CdMnNb2O7 (Ima2)

The starting structure is that of Cd2Nb2O7 (Ima2), with the Cd on one of its sites replaced by Mn.

VASP relaxed the atoms and the lattice in PBE+U, with PBE PAW potentials (O, Mn_pv, Nb_pv, Cd), a 520 eV cutoff, Gaussian smearing of 0.05 eV, U = 3.9 eV on Mn d and 4×4×4 k-points along the computed cell's own vectors. r2SCAN was run once at that geometry, with no U, from the same starting spins. The spins are collinear and spin–orbit coupling is left out, so no moment has an orbital part. An atom's moment is the part within a sphere round it, so the atoms' moments needn't add up to the cell's. In a test, such moments on V to Ni lay typically 0.2 to 0.4 μB from measured ordered moments. In a test, a search of spin orders like the one below ended with antiparallel spins for three in four known antiferromagnets, and with parallel ones for seven in eight ferromagnets.

Computing times, on virtual CPUs of a shared server
Method | k-points | Work | Runs | Total CPU time
PBE+U (VASP) | 4×4×4 | 1 cell of 22 atoms, relaxed | 4 | 1.7 h
r2SCAN (VASP) | 4×4×4 | 1 cell of 22 atoms, fixed geometry | 1 | 47 min
A total includes any relaxation, mostly from another method's geometry, and further runs for band edges, spin states, other properties or references, whose cells and meshes can differ.

The PBE+U formation energy is against the pure elements, each relaxed by the same method but with no U on Mn. It includes the fitted corrections of Wang et al. (2021) that the Materials Project uses: −0.687 eV for each O and −1.668 eV for each Mn. In a test on known compounds, such values lay typically 0.05 eV per atom from measured enthalpies, and over 0.18 in one case of ten. It doesn't show whether the crystal is stable against other compounds.

Property | Method and value
Net spin moment of the 22-atom cell | PBE+U gives 0.00 μB, r2SCAN gives 0.00 μB
Formation energy | PBE+U gives −2.543 eV/atom
Volume | PBE+U gives 13.29 Å³ per atom

In PBE+U the state given has antiparallel spins that cancel, and a gap at the computed k-points. Its spins started with sizes of 5 μB on Mn. The crystal was first relaxed from a start with parallel spins, and one other pattern of signs was then tried at that geometry. That lay 1 meV per atom of Mn below the first state, so it was relaxed in its turn and is the one given. The first had parallel spins, with a net moment of 10.00 μB for this cell. So small a difference leaves the true order open. The relaxation kept the symmetry of the atoms and their starting spins. Any distortions of under 0.02 Å were then averaged out.

The crystal is orthorhombic (Ima2). Its 22-atom cell in fractional coordinates:
a, b, c = 7.439, 7.439, 7.439 Å; α, β, γ = 120.23°, 90.58°, 119.1°
O 0.0881 0.6539 0.3225
O 0.3706 0.2403 0.6303
O 0.9472 0.7649 0.6822
O 0.334 0.758 0.076
O 0.0881 0.2655 0.9342
O 0.6964 0.2654 0.3097
O 0.9558 0.3867 0.6903
O 0.6101 0.7403 0.3697
O 0.9558 0.7654 0.0691
O 0.682 0.258 0.924
O 0.3314 0.7655 0.6775
O 0.6964 0.8867 0.9309
O 0.3314 0.1539 0.0658
O 0.0827 0.2649 0.3178
Mn 0.4523 0.4523 0
Mn 0.4523 0.9523 0.5
Nb 0.9831 0.4811 0.002
Nb 0.9938 0.9938 0
Nb 0.9938 0.4938 0.5
Nb 0.4791 0.9811 0.998
Cd 0.4866 0.4879 0.4988
Cd 0.9891 0.9879 0.5012

Spin moments in μB, in the same order of atoms:
PBE+U: −0.01 0.00 0.00 0.00 0.01 0.00 0.00 0.00 0.00 0.00 −0.01 0.00 0.01 0.00 4.65 −4.65 0.00 0.01 −0.01 0.00 0.00 0.00
r2SCAN: −0.02 0.00 0.00 0.00 0.02 0.00 0.00 0.00 0.00 0.00 −0.02 0.00 0.02 0.00 4.58 −4.58 0.00 0.01 −0.01 0.00 0.00 0.00